Relaxed structures: CuGaO2

The amount of Bi in CuGaO2 was varied, by putting it in place of one Ga atom in cells of 52, 28 and 16 atoms. In each cell the atoms and the lattice relaxed.

CuGaO2 (R-3m), relaxed in PBEsol+D3(BJ)+U (VASP):
{"group": "R-3m", "cell": {"a": 2.951, "c": 17.003}, "sites": [["Cu", "3a", 0, 0, 0], ["Ga", "3b", 0, 0, 0.5], ["O", "6c", 0, 0, 0.107]]}

CuGaO2 (R-3m), relaxed in rSCAN (VASP):
{"group": "R-3m", "cell": {"a": 2.971, "c": 17.173}, "sites": [["Cu", "3a", 0, 0, 0], ["Ga", "3b", 0, 0, 0.5], ["O", "6c", 0, 0, 0.1079]]}

Bi substituting for Ga in CuGaO2 (R-3m), 7.69% Bi, relaxed in HSE06 (our DFT code):
{"group": "R-3", "cell": {"a": 10.938, "c": 17.16}, "sites": [["Bi", "3b", 0, 0, 0.5], ["Cu", "3a", 0, 0, 0], ["Cu", "18f", 0.0272, 0.5888, 0.6663], ["Cu", "18f", 0.0536, 0.1915, 0.331], ["Ga", "18f", 0.0165, 0.5883, 0.1674], ["Ga", "18f", 0.0492, 0.1784, 0.8343], ["O", "6c", 0, 0, 0.1077], ["O", "18f", 0.0258, 0.5856, 0.5582], ["O", "18f", 0.0269, 0.5901, 0.7743], ["O", "18f", 0.0473, 0.1749, 0.2233], ["O", "18f", 0.0601, 0.2084, 0.4382]]}

Bi substituting for Ga in CuGaO2 (R-3m), 7.69% Bi, relaxed in PBEsol (our DFT code):
{"group": "R-3", "cell": {"a": 10.901, "c": 17.133}, "sites": [["Bi", "3a", 0, 0, 0], ["Cu", "3b", 0, 0, 0.5], ["Cu", "18f", 0.0274, 0.4383, 0.1665], ["Cu", "18f", 0.0543, 0.8601, 0.831], ["Ga", "18f", 0.0167, 0.4282, 0.6675], ["Ga", "18f", 0.0491, 0.8706, 0.3342], ["O", "6c", 0, 0, 0.3928], ["O", "18f", 0.0259, 0.4406, 0.0589], ["O", "18f", 0.0263, 0.4367, 0.2738], ["O", "18f", 0.0472, 0.8722, 0.7241], ["O", "18f", 0.0602, 0.8513, 0.9374]]}

Bi substituting for Ga in CuGaO2 (R-3m), 7.69% Bi, relaxed in r2SCAN (our DFT code):
{"group": "R-3", "cell": {"a": 10.891, "c": 17.169}, "sites": [["Bi", "3a", 0, 0, 0], ["Cu", "3b", 0, 0, 0.5], ["Cu", "18f", 0.0276, 0.4386, 0.1664], ["Cu", "18f", 0.054, 0.8599, 0.8311], ["Ga", "18f", 0.0164, 0.4281, 0.6674], ["Ga", "18f", 0.0491, 0.8707, 0.3341], ["O", "6c", 0, 0, 0.3925], ["O", "18f", 0.0259, 0.4406, 0.0585], ["O", "18f", 0.0267, 0.4369, 0.2741], ["O", "18f", 0.0472, 0.8722, 0.7238], ["O", "18f", 0.0603, 0.8509, 0.9378]]}

Bi substituting for Ga in CuGaO2 (R-3m), 14.3% Bi, relaxed in HSE06 (our DFT code):
{"group": "R-3", "cell": {"a": 8.142, "c": 17.191}, "sites": [["Bi", "3b", 0, 0, 0.5], ["Cu", "3a", 0, 0, 0], ["Cu", "18f", 0.0509, 0.7941, 0.6681], ["Ga", "18f", 0.0389, 0.8106, 0.1675], ["O", "6c", 0, 0, 0.1098], ["O", "18f", 0.0428, 0.8067, 0.7752], ["O", "18f", 0.0557, 0.7812, 0.5612]]}

Bi substituting for Ga in CuGaO2 (R-3m), 14.3% Bi, relaxed in PBEsol (our DFT code):
{"group": "R-3", "cell": {"a": 8.117, "c": 17.161}, "sites": [["Bi", "3a", 0, 0, 0], ["Cu", "3b", 0, 0, 0.5], ["Cu", "18f", 0.0545, 0.2644, 0.1681], ["Ga", "18f", 0.0388, 0.2284, 0.6678], ["O", "6c", 0, 0, 0.3906], ["O", "18f", 0.0425, 0.237, 0.2744], ["O", "18f", 0.0565, 0.2756, 0.0619]]}

Bi substituting for Ga in CuGaO2 (R-3m), 14.3% Bi, relaxed in r2SCAN (our DFT code):
{"group": "R-3", "cell": {"a": 8.112, "c": 17.196}, "sites": [["Bi", "3a", 0, 0, 0], ["Cu", "3b", 0, 0, 0.5], ["Cu", "18f", 0.0534, 0.2625, 0.1681], ["Ga", "18f", 0.0388, 0.2282, 0.6678], ["O", "6c", 0, 0, 0.3902], ["O", "18f", 0.0427, 0.2368, 0.2746], ["O", "18f", 0.0564, 0.276, 0.0616]]}

Bi substituting for Ga in CuGaO2 (R-3m), 25% Bi, relaxed in HSE06 (our DFT code):
{"group": "R-3m", "cell": {"a": 6.347, "c": 17.103}, "sites": [["Bi", "3b", 0, 0, 0.5], ["Cu", "3a", 0, 0, 0], ["Cu", "9e", 0, 0.5, 0], ["Ga", "9d", 0, 0.5, 0.5], ["O", "6c", 0, 0, 0.1072], ["O", "18h", 0.0401, 0.52, 0.8928]]}

Bi substituting for Ga in CuGaO2 (R-3m), 25% Bi, relaxed in PBEsol (our DFT code):
{"group": "R-3m", "cell": {"a": 6.333, "c": 17.044}, "sites": [["Bi", "3a", 0, 0, 0], ["Cu", "3b", 0, 0, 0.5], ["Cu", "9d", 0, 0.5, 0.5], ["Ga", "9e", 0, 0.5, 0], ["O", "6c", 0, 0, 0.3932], ["O", "18h", 0.041, 0.5205, 0.3936]]}

Bi substituting for Ga in CuGaO2 (R-3m), 25% Bi, relaxed in r2SCAN (our DFT code):
{"group": "R-3m", "cell": {"a": 6.331, "c": 17.083}, "sites": [["Bi", "3a", 0, 0, 0], ["Cu", "3b", 0, 0, 0.5], ["Cu", "9d", 0, 0.5, 0.5], ["Ga", "9e", 0, 0.5, 0], ["O", "6c", 0, 0, 0.3931], ["O", "18h", 0.0415, 0.5207, 0.3932]]}

Bi substituting for Ga in CuGaO2 (R-3m), 25% Bi, relaxed in PBEsol+D3(BJ)+U (VASP):
{"group": "R-3m", "cell": {"a": 6.278, "c": 16.982}, "sites": [["Bi", "3a", 0, 0, 0], ["Cu", "3b", 0, 0, 0.5], ["Cu", "9d", 0, 0.5, 0.5], ["Ga", "9e", 0, 0.5, 0], ["O", "6c", 0, 0, 0.3935], ["O", "18h", 0.0414, 0.5207, 0.3943]]}

Bi substituting for Ga in CuGaO2 (R-3m), 25% Bi, relaxed in rSCAN (VASP):
{"group": "R-3m", "cell": {"a": 6.335, "c": 17.119}, "sites": [["Bi", "3a", 0, 0, 0], ["Cu", "3b", 0, 0, 0.5], ["Cu", "9d", 0, 0.5, 0.5], ["Ga", "9e", 0, 0.5, 0], ["O", "6c", 0, 0, 0.3929], ["O", "18h", 0.0412, 0.5206, 0.3932]]}
